Relaxed structures: Sr5InGa5

In Sr5InGa5, one Sr atom in 15 (5-fold site) was replaced by Ca or La. All runs used one cell of 33 atoms, in which the atoms and the lattice relaxed.

Sr5InGa5 (P-6m2), relaxed in r2SCAN:
{"group": "P-6m2", "cell": {"a": 5.82, "c": 10.516}, "sites": [["Ga", "2g", 0, 0, 0.3136], ["Ga", "3k", 0.1783, 0.3565, 0.5], ["In", "1e", "2/3", "1/3", 0], ["Sr", "1a", 0, 0, 0], ["Sr", "2h", "1/3", "2/3", 0.1991], ["Sr", "2i", "2/3", "1/3", 0.3316]]}

Sr5InGa5 (P-6m2), relaxed in r2SCAN+D3(BJ)+SOC:
{"group": "P-6m2", "cell": {"a": 5.775, "c": 10.443}, "sites": [["Ga", "2g", 0, 0, 0.3123], ["Ga", "3k", 0.178, 0.3559, 0.5], ["In", "1e", "2/3", "1/3", 0], ["Sr", "1a", 0, 0, 0], ["Sr", "2h", "1/3", "2/3", 0.1985], ["Sr", "2i", "2/3", "1/3", 0.3312]]}

Sr5InGa5 (P-6m2), relaxed in HSE06:
{"group": "P-6m2", "cell": {"a": 5.85, "c": 10.581}, "sites": [["Ga", "2g", 0, 0, 0.3118], ["Ga", "3k", 0.1773, 0.3545, 0.5], ["In", "1e", "2/3", "1/3", 0], ["Sr", "1a", 0, 0, 0], ["Sr", "2h", "1/3", "2/3", 0.1973], ["Sr", "2i", "2/3", "1/3", 0.3312]]}

Ca substituting for Sr (5-fold site) in Sr5InGa5 (P-6m2), 1 in 15, relaxed in r2SCAN:
{"group": "P-62m", "cell": {"a": 10.05, "c": 10.473}, "sites": [["Ca", "1a", 0, 0, 0], ["Ga", "2e", 0, 0, 0.3084], ["Ga", "3g", 0, 0.8245, 0.5], ["Ga", "4h", "1/3", "2/3", 0.3135], ["Ga", "6k", 0.1547, 0.6675, 0.5], ["In", "3f", 0, 0.3258, 0], ["Sr", "2c", "1/3", "2/3", 0], ["Sr", "6i", 0, 0.3348, 0.3311], ["Sr", "6i", 0, 0.6707, 0.1973]]}

Ca substituting for Sr (5-fold site) in Sr5InGa5 (P-6m2), 1 in 15, relaxed in PBEsol:
{"group": "P-62m", "cell": {"a": 9.932, "c": 10.364}, "sites": [["Ca", "1a", 0, 0, 0], ["Ga", "2e", 0, 0, 0.3036], ["Ga", "3g", 0, 0.8255, 0.5], ["Ga", "4h", "1/3", "2/3", 0.3089], ["Ga", "6k", 0.156, 0.6674, 0.5], ["In", "3f", 0, 0.3262, 0], ["Sr", "2c", "1/3", "2/3", 0], ["Sr", "6i", 0, 0.3344, 0.3317], ["Sr", "6i", 0, 0.6698, 0.1974]]}

Ca substituting for Sr (5-fold site) in Sr5InGa5 (P-6m2), 1 in 15, relaxed in r2SCAN+D3(BJ)+SOC:
{"group": "P-62m", "cell": {"a": 9.972, "c": 10.397}, "sites": [["Ca", "1a", 0, 0, 0], ["Ga", "2e", 0, 0, 0.3069], ["Ga", "3g", 0, 0.8248, 0.5], ["Ga", "4h", "1/3", "2/3", 0.3122], ["Ga", "6k", 0.155, 0.6674, 0.5], ["In", "3f", 0, 0.3261, 0], ["Sr", "2c", "1/3", "2/3", 0], ["Sr", "6i", 0, 0.3345, 0.3307], ["Sr", "6i", 0, 0.6702, 0.1967]]}

Ca substituting for Sr (5-fold site) in Sr5InGa5 (P-6m2), 1 in 15, relaxed in HSE06:
{"group": "P-62m", "cell": {"a": 10.101, "c": 10.539}, "sites": [["Ca", "1a", 0, 0, 0], ["Ga", "2e", 0, 0, 0.3072], ["Ga", "3g", 0, 0.8248, 0.5], ["Ga", "4h", "1/3", "2/3", 0.3115], ["Ga", "6k", 0.1559, 0.6674, 0.5], ["In", "3f", 0, 0.3264, 0], ["Sr", "2c", "1/3", "2/3", 0], ["Sr", "6i", 0, 0.3347, 0.3309], ["Sr", "6i", 0, 0.6702, 0.1956]]}

La substituting for Sr (5-fold site) in Sr5InGa5 (P-6m2), 1 in 15, relaxed in r2SCAN:
{"group": "P-62m", "cell": {"a": 10.028, "c": 10.533}, "sites": [["Ga", "2e", 0, 0, 0.3053], ["Ga", "3g", 0, 0.8276, 0.5], ["Ga", "4h", "1/3", "2/3", 0.3123], ["Ga", "6k", 0.1558, 0.6677, 0.5], ["In", "3f", 0, 0.3265, 0], ["La", "1a", 0, 0, 0], ["Sr", "2c", "1/3", "2/3", 0], ["Sr", "6i", 0, 0.333, 0.3314], ["Sr", "6i", 0, 0.6672, 0.1977]]}

La substituting for Sr (5-fold site) in Sr5InGa5 (P-6m2), 1 in 15, relaxed in PBEsol:
{"group": "P-62m", "cell": {"a": 9.91, "c": 10.42}, "sites": [["Ga", "2e", 0, 0, 0.3015], ["Ga", "3g", 0, 0.8278, 0.5], ["Ga", "4h", "1/3", "2/3", 0.3081], ["Ga", "6k", 0.1567, 0.6676, 0.5], ["In", "3f", 0, 0.3264, 0], ["La", "1a", 0, 0, 0], ["Sr", "2c", "1/3", "2/3", 0], ["Sr", "6i", 0, 0.3329, 0.3317], ["Sr", "6i", 0, 0.6676, 0.1975]]}

La substituting for Sr (5-fold site) in Sr5InGa5 (P-6m2), 1 in 15, relaxed in r2SCAN+D3(BJ)+SOC:
{"group": "P-62m", "cell": {"a": 9.949, "c": 10.465}, "sites": [["Ga", "2e", 0, 0, 0.3048], ["Ga", "3g", 0, 0.8274, 0.5], ["Ga", "4h", "1/3", "2/3", 0.3109], ["Ga", "6k", 0.1562, 0.6676, 0.5], ["In", "3f", 0, 0.3271, 0], ["La", "1a", 0, 0, 0], ["Sr", "2c", "1/3", "2/3", 0], ["Sr", "6i", 0, 0.3331, 0.3309], ["Sr", "6i", 0, 0.6671, 0.1974]]}

La substituting for Sr (5-fold site) in Sr5InGa5 (P-6m2), 1 in 15, relaxed in HSE06:
{"group": "P-62m", "cell": {"a": 10.076, "c": 10.592}, "sites": [["Ga", "2e", 0, 0, 0.3037], ["Ga", "3g", 0, 0.8284, 0.5], ["Ga", "4h", "1/3", "2/3", 0.3105], ["Ga", "6k", 0.1567, 0.6673, 0.5], ["In", "3f", 0, 0.326, 0], ["La", "1a", 0, 0, 0], ["Sr", "2c", "1/3", "2/3", 0], ["Sr", "6i", 0, 0.3326, 0.3311], ["Sr", "6i", 0, 0.6668, 0.1955]]}
